Relaxed structures: CaSi2

Films of CaSi2 with (11-20) faces were cut to different thicknesses. Each has the bulk's composition, and bare surfaces. The in-plane lattice was held at the bulk's, and all atoms relaxed.

CaSi2 (R-3m), relaxed in PBE:
{"group": "R-3m", "cell": {"a": 3.878, "c": 30.352}, "sites": [["Ca", "6c", 0, 0, 0.0801], ["Si", "6c", 0, 0, 0.1826], ["Si", "6c", 0, 0, 0.3469]]}

The (11-20) surface of CaSi2 (R-3m), 3.9 Å film, relaxed in PBE:
12
Lattice="10.3611 0.005 0 -1.4552 6.5587 0 0 0 14.9403" pbc="T T F"
Si 10.054 1.117 6.403
Si -1.148 5.447 6.403
Ca 7.567 2.893 6.514
Ca 1.339 3.671 6.514
Si 3.941 2.237 7.039
Si 4.965 4.327 7.039
Si 5.693 1.047 7.901
Si 3.213 5.516 7.901
Ca 2.067 0.391 8.426
Ca 6.839 6.172 8.426
Si -0.42 2.167 8.538
Si 9.326 4.397 8.538

The (11-20) surface of CaSi2 (R-3m), 5.8 Å film, relaxed in PBE:
18
Lattice="10.3611 0.005 0 -1.4552 6.5587 0 0 0 16.8806" pbc="T T F"
Si 10.08 1.175 6.285
Si -1.175 5.389 6.285
Ca 7.416 2.865 6.506
Ca 1.49 3.698 6.506
Si 4.013 2.175 7.146
Si 4.893 4.389 7.146
Ca 2.051 0.406 8.44
Si 5.648 1.09 8.44
Si -0.464 2.128 8.44
Si 9.37 4.436 8.44
Si 3.258 5.473 8.44
Ca 6.855 6.158 8.44
Si 4.013 2.175 9.735
Si 4.893 4.389 9.735
Ca 7.416 2.865 10.375
Ca 1.49 3.698 10.375
Si 10.08 1.175 10.596
Si -1.175 5.389 10.596

The (11-20) surface of CaSi2 (R-3m), 7.8 Å film, relaxed in PBE:
24
Lattice="10.3611 0.005 0 -1.4552 6.5587 0 0 0 18.8209" pbc="T T F"
Si 10.038 1.141 6.243
Si -1.132 5.423 6.243
Ca 7.356 2.829 6.507
Ca 1.55 3.735 6.507
Si 4.022 2.223 6.965
Si 4.884 4.34 6.965
Ca 2.206 0.432 8.393
Si -0.394 2.145 8.362
Si 9.3 4.419 8.362
Ca 6.7 6.132 8.393
Si 5.487 1.177 8.495
Si 3.419 5.387 8.495
Si 4.147 2.107 10.326
Si 4.759 4.456 10.326
Ca 7.427 2.853 10.427
Ca 1.479 3.711 10.427
Si 10.028 1.14 10.459
Si -1.122 5.424 10.459
Si 5.612 1.061 11.856
Si 3.294 5.503 11.856
Ca 2.278 0.455 12.314
Ca 6.628 6.108 12.314
Si -0.404 2.143 12.578
Si 9.31 4.42 12.578

The (11-20) surface of CaSi2 (R-3m), 9.7 Å film, relaxed in PBE:
30
Lattice="10.3611 0.005 0 -1.4552 6.5587 0 0 0 20.7613" pbc="T T F"
Si 9.986 1.129 6.26
Si -1.08 5.435 6.26
Ca 7.355 2.84 6.448
Ca 1.551 3.723 6.448
Si 4.051 2.213 6.842
Si 4.855 4.35 6.842
Ca 2.268 0.442 8.335
Ca 6.638 6.122 8.335
Si 5.462 1.187 8.442
Si -0.284 2.183 8.354
Si 9.19 4.381 8.354
Si 3.444 5.377 8.442
Si 9.78 1.051 10.381
Si 4.239 2.064 10.381
Ca 7.281 2.832 10.381
Ca 1.625 3.732 10.381
Si 4.667 4.5 10.381
Si -0.875 5.513 10.381
Si 5.462 1.187 12.319
Si 3.444 5.377 12.319
Ca 2.268 0.442 12.426
Si -0.284 2.183 12.407
Si 9.19 4.381 12.407
Ca 6.638 6.122 12.426
Si 4.051 2.213 13.919
Si 4.855 4.35 13.919
Ca 7.355 2.84 14.313
Ca 1.551 3.723 14.313
Si 9.986 1.129 14.501
Si -1.08 5.435 14.501
